Relaxed structures: B3P2Sb

Biaxial strain was applied to B3P2Sb in the (0001) plane. Positive strain is tensile. Indices refer to the conventional cell of the ordered crystal (P3m1). The atoms and the rest of the lattice relaxed, so that the only stress is the imposed one.

B3P2Sb (P3m1), relaxed in r2SCAN (VASP):
{"group": "P3m1", "cell": {"a": 3.383, "c": 8.321}, "sites": [["B", "1a", 0, 0, 0.3096], ["B", "1b", "1/3", "2/3", 0.0004], ["B", "1c", "2/3", "1/3", 0.6937], ["P", "1b", "1/3", "2/3", 0.2364], ["P", "1c", "2/3", "1/3", 0.9243], ["Sb", "1a", 0, 0, 0.5856]]}

B3P2Sb (P3m1), relaxed in PBEsol (Quantum ESPRESSO):
{"group": "P3m1", "cell": {"a": 3.368, "c": 8.286}, "sites": [["B", "1a", 0, 0, 0.3098], ["B", "1b", "1/3", "2/3", 0.0003], ["B", "1c", "2/3", "1/3", 0.6935], ["P", "1b", "1/3", "2/3", 0.2368], ["P", "1c", "2/3", "1/3", 0.9249], ["Sb", "1a", 0, 0, 0.5848]]}

B3P2Sb (P3m1), relaxed in HSE06 (VASP):
{"group": "P3m1", "cell": {"a": 3.37, "c": 8.289}, "sites": [["B", "1a", 0, 0, 0.31], ["B", "1b", "1/3", "2/3", 0.0002], ["B", "1c", "2/3", "1/3", 0.6932], ["P", "1b", "1/3", "2/3", 0.2368], ["P", "1c", "2/3", "1/3", 0.9245], ["Sb", "1a", 0, 0, 0.5853]]}

B3P2Sb (P3m1), -1% biaxial strain in the (0001) plane, relaxed in r2SCAN (VASP):
{"group": "P3m1", "cell": {"a": 3.349, "c": 8.339}, "sites": [["B", "1a", 0, 0, 0.3095], ["B", "1b", "1/3", "2/3", 0.0005], ["B", "1c", "2/3", "1/3", 0.6947], ["P", "1b", "1/3", "2/3", 0.2361], ["P", "1c", "2/3", "1/3", 0.9243], ["Sb", "1a", 0, 0, 0.5849]]}

B3P2Sb (P3m1), -1% biaxial strain in the (0001) plane, relaxed in PBEsol (Quantum ESPRESSO):
{"group": "P3m1", "cell": {"a": 3.335, "c": 8.307}, "sites": [["B", "1a", 0, 0, 0.3098], ["B", "1b", "1/3", "2/3", 0.0005], ["B", "1c", "2/3", "1/3", 0.6945], ["P", "1b", "1/3", "2/3", 0.2365], ["P", "1c", "2/3", "1/3", 0.9248], ["Sb", "1a", 0, 0, 0.584]]}

B3P2Sb (P3m1), -1% biaxial strain in the (0001) plane, relaxed in HSE06 (VASP):
{"group": "P3m1", "cell": {"a": 3.336, "c": 8.309}, "sites": [["B", "1a", 0, 0, 0.31], ["B", "1b", "1/3", "2/3", 0.0004], ["B", "1c", "2/3", "1/3", 0.6941], ["P", "1b", "1/3", "2/3", 0.2364], ["P", "1c", "2/3", "1/3", 0.9244], ["Sb", "1a", 0, 0, 0.5846]]}

B3P2Sb (P3m1), -0.5% biaxial strain in the (0001) plane, relaxed in r2SCAN (VASP):
{"group": "P3m1", "cell": {"a": 3.366, "c": 8.33}, "sites": [["B", "1a", 0, 0, 0.3096], ["B", "1b", "1/3", "2/3", 0.0005], ["B", "1c", "2/3", "1/3", 0.6942], ["P", "1b", "1/3", "2/3", 0.2363], ["P", "1c", "2/3", "1/3", 0.9243], ["Sb", "1a", 0, 0, 0.5852]]}

B3P2Sb (P3m1), -0.5% biaxial strain in the (0001) plane, relaxed in PBEsol (Quantum ESPRESSO):
{"group": "P3m1", "cell": {"a": 3.351, "c": 8.296}, "sites": [["B", "1a", 0, 0, 0.3098], ["B", "1b", "1/3", "2/3", 0.0004], ["B", "1c", "2/3", "1/3", 0.694], ["P", "1b", "1/3", "2/3", 0.2367], ["P", "1c", "2/3", "1/3", 0.9248], ["Sb", "1a", 0, 0, 0.5844]]}

B3P2Sb (P3m1), -0.5% biaxial strain in the (0001) plane, relaxed in HSE06 (VASP):
{"group": "P3m1", "cell": {"a": 3.353, "c": 8.299}, "sites": [["B", "1a", 0, 0, 0.31], ["B", "1b", "1/3", "2/3", 0.0003], ["B", "1c", "2/3", "1/3", 0.6937], ["P", "1b", "1/3", "2/3", 0.2366], ["P", "1c", "2/3", "1/3", 0.9244], ["Sb", "1a", 0, 0, 0.585]]}

B3P2Sb (P3m1), +0.5% biaxial strain in the (0001) plane, relaxed in r2SCAN (VASP):
{"group": "P3m1", "cell": {"a": 3.4, "c": 8.311}, "sites": [["B", "1a", 0, 0, 0.3097], ["B", "1b", "1/3", "2/3", 0.0003], ["B", "1c", "2/3", "1/3", 0.6932], ["P", "1b", "1/3", "2/3", 0.2366], ["P", "1c", "2/3", "1/3", 0.9243], ["Sb", "1a", 0, 0, 0.5859]]}

B3P2Sb (P3m1), +0.5% biaxial strain in the (0001) plane, relaxed in PBEsol (Quantum ESPRESSO):
{"group": "P3m1", "cell": {"a": 3.385, "c": 8.276}, "sites": [["B", "1a", 0, 0, 0.3098], ["B", "1b", "1/3", "2/3", 0.0001], ["B", "1c", "2/3", "1/3", 0.693], ["P", "1b", "1/3", "2/3", 0.237], ["P", "1c", "2/3", "1/3", 0.9249], ["Sb", "1a", 0, 0, 0.5851]]}

B3P2Sb (P3m1), +0.5% biaxial strain in the (0001) plane, relaxed in HSE06 (VASP):
{"group": "P3m1", "cell": {"a": 3.386, "c": 8.28}, "sites": [["B", "1a", 0, 0, 0.3101], ["B", "1b", "1/3", "2/3", 0.0001], ["B", "1c", "2/3", "1/3", 0.6927], ["P", "1b", "1/3", "2/3", 0.2369], ["P", "1c", "2/3", "1/3", 0.9245], ["Sb", "1a", 0, 0, 0.5857]]}

B3P2Sb (P3m1), +1% biaxial strain in the (0001) plane, relaxed in r2SCAN (VASP):
{"group": "P3m1", "cell": {"a": 3.417, "c": 8.303}, "sites": [["B", "1a", 0, 0, 0.3097], ["B", "1b", "1/3", "2/3", 0.0002], ["B", "1c", "2/3", "1/3", 0.6927], ["P", "1b", "1/3", "2/3", 0.2367], ["P", "1c", "2/3", "1/3", 0.9243], ["Sb", "1a", 0, 0, 0.5862]]}

B3P2Sb (P3m1), +1% biaxial strain in the (0001) plane, relaxed in PBEsol (Quantum ESPRESSO):
{"group": "P3m1", "cell": {"a": 3.402, "c": 8.266}, "sites": [["B", "1a", 0, 0, 0.3098], ["B", "1b", "1/3", "2/3", 0], ["B", "1c", "2/3", "1/3", 0.6925], ["P", "1b", "1/3", "2/3", 0.2372], ["P", "1c", "2/3", "1/3", 0.925], ["Sb", "1a", 0, 0, 0.5855]]}

B3P2Sb (P3m1), +1% biaxial strain in the (0001) plane, relaxed in HSE06 (VASP):
{"group": "P3m1", "cell": {"a": 3.403, "c": 8.271}, "sites": [["B", "1a", 0, 0, 0.3101], ["B", "1b", "1/3", "2/3", 0], ["B", "1c", "2/3", "1/3", 0.6922], ["P", "1b", "1/3", "2/3", 0.2371], ["P", "1c", "2/3", "1/3", 0.9245], ["Sb", "1a", 0, 0, 0.586]]}

B3P2Sb (P3m1), +1% biaxial strain in the (0001) plane, other dimensions held, relaxed in r2SCAN (VASP):
{"group": "P3m1", "cell": {"a": 3.417, "c": 8.321}, "sites": [["B", "1a", 0, 0, 0.3098], ["B", "1b", "1/3", "2/3", 0.0003], ["B", "1c", "2/3", "1/3", 0.6929], ["P", "1b", "1/3", "2/3", 0.2366], ["P", "1c", "2/3", "1/3", 0.9242], ["Sb", "1a", 0, 0, 0.5862]]}

B3P2Sb (P3m1), +1% biaxial strain in the (0001) plane, other dimensions held, relaxed in PBEsol (Quantum ESPRESSO):
{"group": "P3m1", "cell": {"a": 3.402, "c": 8.286}, "sites": [["B", "1a", 0, 0, 0.3098], ["B", "1b", "1/3", "2/3", 0.0001], ["B", "1c", "2/3", "1/3", 0.6927], ["P", "1b", "1/3", "2/3", 0.2371], ["P", "1c", "2/3", "1/3", 0.9249], ["Sb", "1a", 0, 0, 0.5855]]}

B3P2Sb (P3m1), +1% biaxial strain in the (0001) plane, other dimensions held, relaxed in HSE06 (VASP):
{"group": "P3m1", "cell": {"a": 3.403, "c": 8.29}, "sites": [["B", "1a", 0, 0, 0.3101], ["B", "1b", "1/3", "2/3", 0.0001], ["B", "1c", "2/3", "1/3", 0.6924], ["P", "1b", "1/3", "2/3", 0.237], ["P", "1c", "2/3", "1/3", 0.9244], ["Sb", "1a", 0, 0, 0.586]]}
